Crystal record: Al3Ga2NPAs3 (Cm)

This crystal was modelled from Ga5NPAs3 (Cm; itself made from GaAs by substitution) by replacing 60% of the Ga by Al in an ordered pattern.

Our DFT code relaxed the cell in r2SCAN, with our DFT code's soft PAW datasets, plane waves to 500 eV, Gaussian smearing of 0.02 eV. That geometry also served for G0W0@HSE06 (VASP). A copy was also relaxed with PBEsol (our DFT code).

Computing times, on virtual CPUs of a shared AMD EPYC server
Method | k-points | One run
r2SCAN (our DFT code) | 7×7×7 | 3.2 min on 1 CPU
PBEsol (our DFT code) | 7×7×7 | 2.4 min on 1 CPU
r2SCAN+D3(BJ)-ATM (our DFT code) | 7×7×7 | 1.7 min on 1 CPU
mBEEF (VASP) | 7×7×7 | not given
r2SCAN0+SOC (our DFT code) | 4×4×4 | 4.1 min on 16 CPUs
HSE06 (our DFT code) | 4×4×4 | 97 s on 2 CPUs
G0W0@HSE06 (VASP) | 3×3×3 | not given
evGW0@r2SCAN (VASP) | 3×3×3 | not given
One run is the wall time to compute the 10-atom cell from scratch, at fixed geometry with those k-points, plus any analysis of its bands, orbitals and charges, which differs between methods. Semilocal runs correct the energies, forces and stresses of r2SCAN0+SOC (our DFT code) and HSE06 (our DFT code) for a coarse k-mesh, and a single run's time leaves them out.

The G0W0@HSE06 gap is rough, as its basis and k-mesh aren't fully converged. The formation energy's elemental references include orthorhombic P.

Monoclinic, Cm (No. 8), with a = 12.611 Å, b = 3.834 Å, c = 9.349 Å, β = 120.2°
N 2a (0.7964, 0, 0.443)
P 2a (0.2074, 0, 0.074)
Al 2a (0.9988, 0, 0.994), 2a (0.6347, 0, 0.407), 2a (0.1925, 0, 0.812)
Ga 2a (0.8039, 0, 0.236), 2a (0.3754, 0, 0.556)
As 2a (0.3900, 0, 0.828), 2a (0.0087, 0, 0.260), 2a (0.5921, 0, 0.639)

Method | Band gap (eV) | Formation energy (eV/atom) | Volume per atom (Å³) | Harmonic-mean electron mass (m_e)
r2SCAN | 0.75 | −0.518 | 19.54 | 0.141
G0W0@HSE06 | 1.58 | n/a | n/a | n/a
PBEsol | 0.30 | −0.379 | 19.45 | 0.088

In r2SCAN the gap is nearly direct; the valence edge is mainly As p. The self-consistent evGW0@r2SCAN in the program VASP gives a band gap of 1.45 eV. r2SCAN0 typically makes a semiconductor's gap 0.7 eV too wide. The hybrid r2SCAN0+SOC in our DFT code disagrees on the band gap, giving 2.04 eV.

At 0 K, r2SCAN finds no imaginary vibration at the zone centre. Its r2SCAN energy of mixing from Ga5NPAs3 and Al5NPAs3 in the Cm structure is +44 meV/atom.